Relaxed structures: Ca2NiZn7

One point defect at a time was put into Ca2NiZn7: Ca vacancy; Zn vacancy (site 1 of 5). The perfect cell has 30 atoms. Its lattice was held, and the atoms relaxed.

Ca2NiZn7 (P-4m2), relaxed in r2SCAN:
{"group": "P-4m2", "cell": {"a": 4.083, "c": 10.724}, "sites": [["Ca", "2g", 0, 0.5, 0.7546], ["Ni", "1a", 0, 0, 0], ["Zn", "1b", 0.5, 0.5, 0], ["Zn", "1c", 0.5, 0.5, 0.5], ["Zn", "1d", 0, 0, 0.5], ["Zn", "2g", 0, 0.5, 0.1273], ["Zn", "2g", 0, 0.5, 0.3598]]}

Ca2NiZn7 (P-4m2), relaxed in PBEsol:
{"group": "P-4m2", "cell": {"a": 4.042, "c": 10.71}, "sites": [["Ca", "2g", 0, 0.5, 0.7551], ["Ni", "1a", 0, 0, 0], ["Zn", "1b", 0.5, 0.5, 0], ["Zn", "1c", 0.5, 0.5, 0.5], ["Zn", "1d", 0, 0, 0.5], ["Zn", "2g", 0, 0.5, 0.1291], ["Zn", "2g", 0, 0.5, 0.3592]]}

Ca2NiZn7 (P-4m2), relaxed in r2SCAN+rVV10:
{"group": "P-4m2", "cell": {"a": 4.061, "c": 10.684}, "sites": [["Ca", "2g", 0, 0.5, 0.7543], ["Ni", "1a", 0, 0, 0], ["Zn", "1b", 0.5, 0.5, 0], ["Zn", "1c", 0.5, 0.5, 0.5], ["Zn", "1d", 0, 0, 0.5], ["Zn", "2g", 0, 0.5, 0.1279], ["Zn", "2g", 0, 0.5, 0.3598]]}

A neutral Ca vacancy in Ca2NiZn7 (P-4m2), 30-atom cell, relaxed in r2SCAN:
29
Lattice="4.0833 4.0833 0 -8.1666 4.0833 0 0 0 10.724" pbc="T T T"
Ni -4.083 4.083 0.025
Zn -2.042 6.125 0.018
Zn -1.905 3.984 1.246
Zn -6.262 4.183 1.246
Zn 2.042 4.083 1.639
Ca -4.105 2.091 2.587
Ca -4.061 6.076 2.587
Zn -1.979 4.041 3.743
Zn -6.188 4.125 3.743
Zn 2.042 4.083 4.052
Zn -4.083 4.083 5.274
Zn -2.042 6.125 5.277
Zn -2.103 2.144 5.407
Zn -0.092 4.148 5.41
Zn -6.064 6.023 5.407
Zn -3.991 8.102 5.41
Zn 0 2.042 6.809
Zn -4.16 2.122 6.898
Zn -4.006 6.045 6.898
Ca 2.042 4.083 7.994
Ca -6.145 4.097 8.183
Ca -2.021 4.07 8.183
Zn 0 2.042 9.336
Zn -4.081 2.051 9.386
Zn -4.085 6.116 9.386
Zn -2.023 1.851 10.718
Zn 2.023 2.232 10.718
Ni 0.21 4.086 10.707
Ni 3.873 4.08 10.707

A neutral Ca vacancy in Ca2NiZn7 (P-4m2), 30-atom cell, relaxed in PBEsol:
29
Lattice="4.0423 4.0423 0 -8.0847 4.0423 0 0 0 10.7103" pbc="T T T"
Ni -4.042 4.042 0.043
Zn -2.021 6.063 0.026
Zn -1.879 3.943 1.274
Zn -6.206 4.142 1.274
Zn 2.021 4.042 1.615
Ca -4.068 2.077 2.578
Ca -4.016 6.007 2.578
Zn -1.94 3.985 3.741
Zn -6.145 4.1 3.741
Zn 2.021 4.042 4.003
Zn -4.042 4.042 5.256
Zn -2.021 6.063 5.262
Zn -2.076 2.102 5.404
Zn -0.069 4.103 5.411
Zn -6.009 5.982 5.404
Zn -3.973 8.024 5.411
Zn 0 2.021 6.825
Zn -4.121 2.109 6.896
Zn -3.964 5.976 6.896
Ca 2.021 4.042 8.009
Ca -1.994 4.03 8.173
Ca -6.09 4.055 8.173
Zn 0 2.021 9.312
Zn -4.045 2.042 9.355
Zn -4.04 6.042 9.355
Zn -2.005 1.851 10.7
Zn 2.005 2.191 10.7
Ni 3.851 4.033 10.682
Ni 0.192 4.052 10.682

A neutral Ca vacancy in Ca2NiZn7 (P-4m2), 30-atom cell, relaxed in r2SCAN+rVV10:
29
Lattice="4.0606 4.0606 0 -8.1212 4.0606 0 0 0 10.6842" pbc="T T T"
Ni -4.061 4.061 0.031
Zn -2.03 6.091 0.022
Zn -1.894 3.963 1.255
Zn -6.227 4.158 1.255
Zn 2.03 4.061 1.622
Ca -4.083 2.08 2.58
Ca -4.038 6.041 2.58
Zn -1.962 4.014 3.733
Zn -6.159 4.108 3.733
Zn 2.03 4.061 4.018
Zn -4.061 4.061 5.254
Zn -2.03 6.091 5.257
Zn -2.088 2.122 5.384
Zn -0.081 4.122 5.389
Zn -6.033 5.999 5.384
Zn -3.979 8.059 5.389
Zn 0 2.03 6.787
Zn -4.136 2.11 6.875
Zn -3.985 6.011 6.875
Ca 2.03 4.061 7.97
Ca -2.01 4.048 8.147
Ca -6.111 4.073 8.147
Zn -4.058 2.039 9.349
Zn 0 2.03 9.291
Zn -4.063 6.082 9.349
Zn -2.008 1.853 10.679
Zn 2.008 2.208 10.679
Ni 0.198 4.06 10.667
Ni 3.862 4.061 10.667

A neutral Zn vacancy (site 1 of 5) in Ca2NiZn7 (P-4m2), 30-atom cell, relaxed in r2SCAN:
29
Lattice="4.0833 4.0833 0 -8.1666 4.0833 0 0 0 10.724" pbc="T T T"
Ni 4.067 4.088 0.043
Zn 1.797 3.847 0.854
Zn -5.913 4.33 0.854
Zn -2.058 4.088 1.711
Ca -0.036 1.96 2.538
Ca -4.08 6.217 2.538
Ca -0.016 6.13 2.652
Zn 2.013 4.027 3.66
Zn -6.129 4.15 3.66
Zn -2.058 4.088 4.14
Zn 2.025 2.047 5.293
Zn 4.067 4.088 5.348
Zn -1.93 1.892 5.408
Zn 0.139 4.001 5.398
Zn -4.254 4.175 5.398
Zn -2.186 6.285 5.408
Zn -0.016 6.13 6.797
Zn 0.141 2.05 7.041
Zn -4.256 6.127 7.041
Ca -2.058 4.088 8
Ca -6.218 3.971 8.196
Ca 2.102 4.206 8.196
Zn -0.016 6.13 9.384
Zn 0.502 2.14 9.801
Zn -4.617 6.037 9.801
Zn -1.888 2.122 10.7
Ni -3.628 3.983 10.698
Ni -0.487 4.194 10.698
Zn -2.228 6.055 10.7

A neutral Zn vacancy (site 1 of 5) in Ca2NiZn7 (P-4m2), 30-atom cell, relaxed in PBEsol:
29
Lattice="4.0423 4.0423 0 -8.0847 4.0423 0 0 0 10.7103" pbc="T T T"
Ni 4.026 4.047 0.051
Zn 1.774 3.782 0.871
Zn -5.849 4.312 0.871
Zn -2.037 4.047 1.708
Ca -0.046 1.935 2.528
Ca -4.028 6.16 2.528
Ca -0.016 6.069 2.618
Zn 1.988 3.986 3.631
Zn -6.062 4.109 3.631
Zn -2.037 4.047 4.119
Zn 2.005 2.026 5.281
Zn 4.026 4.047 5.345
Zn -1.9 1.874 5.406
Zn 0.138 3.958 5.392
Zn -4.213 4.137 5.392
Zn -2.174 6.221 5.406
Zn -0.016 6.069 6.794
Zn 0.159 2.035 7.065
Zn -4.233 6.06 7.065
Ca -2.037 4.047 8.006
Ca -6.163 3.911 8.194
Ca 2.089 4.184 8.194
Zn -0.016 6.069 9.347
Zn 0.537 2.123 9.789
Zn -4.611 5.972 9.789
Zn -1.861 2.08 10.683
Ni -3.59 3.937 10.675
Ni -0.485 4.158 10.675
Zn -2.213 6.015 10.683

A neutral Zn vacancy (site 1 of 5) in Ca2NiZn7 (P-4m2), 30-atom cell, relaxed in r2SCAN+rVV10:
29
Lattice="4.0606 4.0606 0 -8.1212 4.0606 0 0 0 10.6842" pbc="T T T"
Ni 4.044 4.066 0.044
Zn 1.784 3.815 0.859
Zn -5.877 4.316 0.859
Zn -2.046 4.066 1.705
Ca -0.04 1.948 2.53
Ca -4.053 6.184 2.53
Ca -0.016 6.096 2.637
Zn 1.999 4.002 3.637
Zn -6.092 4.129 3.637
Zn -2.046 4.066 4.121
Zn 2.014 2.035 5.274
Zn 4.044 4.066 5.329
Zn -1.916 1.881 5.388
Zn 0.138 3.977 5.378
Zn -4.231 4.154 5.378
Zn -2.177 6.251 5.388
Zn -0.016 6.096 6.772
Zn 0.146 2.04 7.027
Zn -4.239 6.091 7.027
Ca -2.046 4.066 7.971
Ca -6.186 3.943 8.167
Ca 2.093 4.189 8.167
Zn -0.016 6.096 9.34
Zn 0.509 2.13 9.763
Zn -4.602 6.001 9.763
Zn -1.875 2.099 10.66
Ni -3.605 3.958 10.654
Ni -0.488 4.174 10.654
Zn -2.218 6.033 10.66
